Relaxed structures: CaZn11

In CaZn11, one Zn atom in 22 (site 3 of 3) was replaced by Al, Ga or Hg. All runs used one cell of 24 atoms, in which the atoms and the lattice relaxed.

CaZn11 (I41/amd), relaxed in r2SCAN:
{"group": "I4_1/amd", "origin": 2, "cell": {"a": 10.504, "c": 6.738}, "sites": [["Ca", "4a", 0, 0.25, 0.875], ["Zn", "4b", 0, 0.25, 0.375], ["Zn", "8d", 0, 0, 0.5], ["Zn", "32i", 0.1219, 0.0439, 0.1792]]}

CaZn11 (I41/amd), relaxed in PBEsol:
{"group": "I4_1/amd", "origin": 2, "cell": {"a": 10.444, "c": 6.71}, "sites": [["Ca", "4a", 0, 0.25, 0.875], ["Zn", "4b", 0, 0.25, 0.375], ["Zn", "8d", 0, 0, 0.5], ["Zn", "32i", 0.1216, 0.0442, 0.1783]]}

CaZn11 (I41/amd), relaxed in HISS:
{"group": "I4_1/amd", "origin": 2, "cell": {"a": 10.638, "c": 6.807}, "sites": [["Ca", "4a", 0, 0.25, 0.875], ["Zn", "4b", 0, 0.25, 0.375], ["Zn", "8d", 0, 0, 0.5], ["Zn", "32i", 0.1222, 0.0435, 0.18]]}

CaZn11 (I41/amd), relaxed in HSE06:
{"group": "I4_1/amd", "origin": 2, "cell": {"a": 10.685, "c": 6.848}, "sites": [["Ca", "4a", 0, 0.25, 0.875], ["Zn", "4b", 0, 0.25, 0.375], ["Zn", "8d", 0, 0, 0.5], ["Zn", "32i", 0.1219, 0.0438, 0.1791]]}

Al substituting for Zn (site 3 of 3) in CaZn11 (I41/amd), 1 in 22, relaxed in r2SCAN:
24
Lattice="-0.0056 -0.0077 6.7534 5.257 -5.2708 3.3783 5.2586 5.2668 -3.3871" pbc="T T T"
Zn 3.953 3.102 -1.317
Al 6.556 3.101 -1.311
Zn 3.082 1.292 0.357
Zn 7.421 1.267 0.362
Zn 5.241 2.621 0.863
Zn 5.255 -0.008 1.686
Zn 2.651 0.01 2.529
Zn 7.88 -0.012 2.526
Zn 3.98 -2.175 3.012
Zn 6.536 -2.176 3.009
Zn 3.978 2.169 3.025
Zn 6.555 2.153 2.992
Zn 2.153 -1.287 4.691
Zn 8.342 -1.301 4.697
Zn 2.157 1.281 4.694
Zn 8.357 1.26 4.687
Ca 5.253 -0.015 5.056
Zn 3.968 -3.106 5.424
Zn 6.535 -3.109 5.427
Zn 5.249 -5.266 6.756
Zn 3.103 -1.272 7.09
Zn 7.416 -1.302 7.11
Zn 5.249 -2.638 7.591
Ca 5.246 -5.269 10.121

Al substituting for Zn (site 3 of 3) in CaZn11 (I41/amd), 1 in 22, relaxed in PBEsol:
24
Lattice="-0.0074 -0.0075 6.7208 5.2319 -5.2464 3.3604 5.2309 5.238 -3.372" pbc="T T T"
Zn 3.928 3.089 -1.312
Al 6.513 3.085 -1.321
Zn 3.067 1.279 0.349
Zn 7.378 1.255 0.352
Zn 5.213 2.606 0.857
Zn 5.229 -0.01 1.675
Zn 2.643 0.01 2.518
Zn 7.839 -0.016 2.513
Zn 3.963 -2.164 3.002
Zn 6.499 -2.167 3.001
Zn 6.523 2.134 2.975
Zn 3.965 2.158 3.02
Zn 2.141 -1.276 4.673
Zn 8.301 -1.297 4.679
Zn 8.316 1.245 4.672
Zn 2.14 1.271 4.675
Ca 5.226 -0.017 5.029
Zn 3.951 -3.095 5.391
Zn 6.499 -3.102 5.394
Zn 5.222 -5.238 6.724
Zn 3.092 -1.263 7.048
Zn 7.374 -1.294 7.067
Zn 5.221 -2.627 7.554
Ca 5.219 -5.244 10.07

Al substituting for Zn (site 3 of 3) in CaZn11 (I41/amd), 1 in 22, relaxed in HSE06:
24
Lattice="-0.0048 -0.0082 6.8551 5.3481 -5.3584 3.4302 5.3504 5.3559 -3.4376" pbc="T T T"
Zn 4.029 3.151 -1.343
Al 6.669 3.15 -1.333
Zn 3.138 1.313 0.364
Zn 7.553 1.292 0.363
Zn 5.335 2.665 0.872
Zn 5.345 -0.005 1.72
Zn 2.681 0.005 2.566
Zn 8.021 -0.011 2.564
Zn 6.665 2.19 3.042
Zn 4.05 -2.209 3.061
Zn 6.649 -2.21 3.056
Zn 4.044 2.198 3.064
Zn 2.189 -1.308 4.766
Zn 8.489 -1.32 4.769
Zn 2.196 1.301 4.767
Zn 8.505 1.283 4.76
Ca 5.346 -0.009 5.137
Zn 4.039 -3.157 5.507
Zn 6.647 -3.156 5.507
Zn 5.339 -5.355 6.856
Zn 3.156 -1.294 7.2
Zn 7.548 -1.32 7.217
Zn 5.342 -2.678 7.708
Ca 5.342 -5.361 10.279

Ga substituting for Zn (site 3 of 3) in CaZn11 (I41/amd), 1 in 22, relaxed in r2SCAN:
24
Lattice="-0.0019 -0.0002 6.7511 5.2625 -5.2685 3.3742 5.2548 5.2589 -3.3773" pbc="T T T"
Ga 6.516 3.082 -1.356
Zn 3.934 3.086 -1.319
Zn 3.088 1.282 0.369
Zn 7.431 1.279 0.356
Zn 5.245 2.635 0.857
Zn 5.255 -0.002 1.691
Zn 2.627 -0.007 2.536
Zn 7.895 -0.016 2.525
Zn 3.995 -2.167 3.024
Zn 6.544 -2.177 3.014
Zn 6.554 2.131 2.971
Zn 3.964 2.157 3.013
Ca 5.261 -5.268 3.378
Zn 2.168 -1.281 4.711
Zn 8.351 -1.296 4.694
Zn 2.152 1.276 4.701
Zn 8.372 1.264 4.694
Ca 5.26 -0.002 5.057
Zn 3.978 -3.103 5.428
Zn 6.542 -3.104 5.427
Zn 5.252 -5.242 6.784
Zn 3.121 -1.27 7.099
Zn 7.425 -1.285 7.101
Zn 5.263 -2.618 7.597

Ga substituting for Zn (site 3 of 3) in CaZn11 (I41/amd), 1 in 22, relaxed in PBEsol:
24
Lattice="-0.003 0 6.7215 5.2356 -5.2434 3.3584 5.2253 5.2301 -3.3631" pbc="T T T"
Ga 6.474 3.068 -1.361
Zn 3.91 3.072 -1.316
Zn 7.386 1.268 0.349
Zn 3.072 1.271 0.362
Zn 5.215 2.619 0.852
Zn 5.227 -0.004 1.681
Zn 2.617 -0.007 2.525
Zn 7.852 -0.019 2.514
Zn 3.975 -2.155 3.014
Zn 6.506 -2.167 3.007
Zn 3.949 2.146 3.01
Zn 6.517 2.114 2.959
Ca 5.234 -5.242 3.361
Zn 2.154 -1.272 4.694
Zn 8.308 -1.291 4.678
Zn 2.136 1.266 4.685
Zn 8.327 1.251 4.68
Ca 5.231 -0.005 5.033
Zn 3.961 -3.09 5.397
Zn 6.505 -3.095 5.398
Zn 5.226 -5.217 6.756
Zn 3.107 -1.261 7.061
Zn 7.381 -1.277 7.062
Zn 5.234 -2.607 7.563

Ga substituting for Zn (site 3 of 3) in CaZn11 (I41/amd), 1 in 22, relaxed in HSE06:
24
Lattice="-0.0012 -0.0013 6.8567 5.3513 -5.3591 3.4285 5.3452 5.3518 -3.4303" pbc="T T T"
Ca 5.346 5.35 -3.425
Ga 6.63 3.138 -1.373
Zn 4.007 3.14 -1.344
Zn 3.142 1.305 0.375
Zn 7.558 1.303 0.359
Zn 5.336 2.681 0.869
Zn 5.344 0 1.721
Zn 2.665 -0.008 2.575
Zn 8.03 -0.014 2.565
Zn 6.663 2.17 3.023
Zn 4.063 -2.204 3.073
Zn 6.656 -2.212 3.061
Zn 4.032 2.192 3.06
Zn 2.203 -1.304 4.786
Zn 8.494 -1.315 4.769
Zn 2.191 1.296 4.778
Zn 8.514 1.288 4.768
Ca 5.35 0 5.137
Zn 4.046 -3.156 5.513
Zn 6.653 -3.155 5.511
Zn 5.342 -5.337 6.892
Zn 3.172 -1.292 7.211
Zn 7.553 -1.305 7.213
Zn 5.354 -2.664 7.716

Hg substituting for Zn (site 3 of 3) in CaZn11 (I41/amd), 1 in 22, relaxed in r2SCAN:
24
Lattice="-0.0154 0.0054 6.7879 5.2998 -5.2934 3.3777 5.3003 5.2785 -3.4018" pbc="T T T"
Hg 6.488 3.135 -1.454
Zn 3.863 3.086 -1.282
Zn 3.099 1.273 0.383
Zn 7.497 1.264 0.361
Zn 5.256 2.666 0.88
Zn 5.313 -0.013 1.662
Zn 7.942 -0.024 2.538
Zn 2.754 0.022 2.575
Zn 6.627 2.112 2.896
Zn 4.033 -2.199 3.03
Zn 6.584 -2.203 3.029
Zn 4.004 2.215 3.055
Zn 2.198 -1.283 4.721
Zn 8.388 -1.3 4.719
Zn 2.155 1.272 4.723
Zn 8.443 1.264 4.702
Ca 5.288 -0.013 5.062
Zn 4.009 -3.124 5.452
Zn 6.588 -3.14 5.455
Ca 10.557 0.014 6.747
Zn 5.291 -5.238 6.818
Zn 3.184 -1.261 7.108
Zn 7.451 -1.287 7.128
Zn 5.299 -2.645 7.629

Hg substituting for Zn (site 3 of 3) in CaZn11 (I41/amd), 1 in 22, relaxed in PBEsol:
24
Lattice="-0.0165 0.0043 6.7578 5.2677 -5.2646 3.3626 5.2674 5.2478 -3.3884" pbc="T T T"
Hg 6.451 3.12 -1.449
Zn 3.84 3.072 -1.281
Zn 3.081 1.261 0.374
Zn 7.445 1.253 0.352
Zn 5.222 2.651 0.874
Zn 5.281 -0.014 1.651
Zn 7.892 -0.025 2.525
Zn 2.743 0.023 2.563
Zn 6.583 2.097 2.887
Zn 4.009 -2.187 3.021
Zn 6.539 -2.19 3.022
Zn 3.989 2.204 3.052
Zn 2.18 -1.274 4.702
Zn 8.336 -1.292 4.704
Zn 2.138 1.261 4.708
Zn 8.39 1.251 4.686
Ca 5.253 -0.016 5.038
Zn 3.987 -3.11 5.42
Zn 6.546 -3.129 5.425
Ca 10.491 0.012 6.714
Zn 5.259 -5.213 6.785
Zn 3.165 -1.254 7.07
Zn 7.4 -1.279 7.089
Zn 5.265 -2.633 7.595

Hg substituting for Zn (site 3 of 3) in CaZn11 (I41/amd), 1 in 22, relaxed in HISS:
24
Lattice="-0.0156 0.0021 6.8527 5.3608 -5.3529 3.4125 5.37 5.3466 -3.4368" pbc="T T T"
Hg 6.58 3.165 -1.451
Zn 3.928 3.124 -1.295
Zn 3.138 1.296 0.391
Zn 7.596 1.286 0.367
Zn 5.327 2.707 0.887
Zn 5.375 -0.006 1.686
Zn 2.77 0.02 2.592
Zn 8.038 -0.017 2.561
Zn 6.711 2.155 2.93
Zn 6.668 -2.225 3.049
Zn 4.077 -2.227 3.054
Zn 4.052 2.239 3.073
Zn 8.542 1.29 4.737
Zn 2.226 -1.302 4.757
Zn 8.484 -1.311 4.76
Zn 2.191 1.291 4.764
Ca 5.351 -0.012 5.114
Zn 4.05 -3.156 5.511
Zn 6.667 -3.164 5.509
Ca 10.692 0.014 6.813
Zn 5.357 -5.303 6.873
Zn 3.206 -1.283 7.188
Zn 7.546 -1.306 7.207
Zn 5.361 -2.677 7.701

Hg substituting for Zn (site 3 of 3) in CaZn11 (I41/amd), 1 in 22, relaxed in HSE06:
24
Lattice="-0.016 0.0042 6.8928 5.3855 -5.38 3.4307 5.3896 5.3681 -3.4556" pbc="T T T"
Hg 6.605 3.179 -1.466
Zn 3.944 3.142 -1.307
Zn 3.151 1.296 0.387
Zn 7.621 1.287 0.362
Zn 5.348 2.71 0.889
Zn 5.396 -0.011 1.695
Zn 2.78 0.02 2.609
Zn 8.073 -0.019 2.575
Zn 6.733 2.156 2.952
Zn 4.097 -2.233 3.076
Zn 6.693 -2.235 3.073
Zn 4.073 2.248 3.1
Zn 2.232 -1.305 4.792
Zn 8.527 -1.317 4.792
Zn 2.196 1.295 4.799
Zn 8.578 1.289 4.774
Ca 5.373 -0.011 5.144
Zn 4.072 -3.172 5.534
Zn 6.693 -3.184 5.534
Zn 5.381 -5.332 6.914
Ca 10.737 0.011 6.855
Zn 3.224 -1.287 7.223
Zn 7.576 -1.309 7.239
Zn 5.384 -2.69 7.745
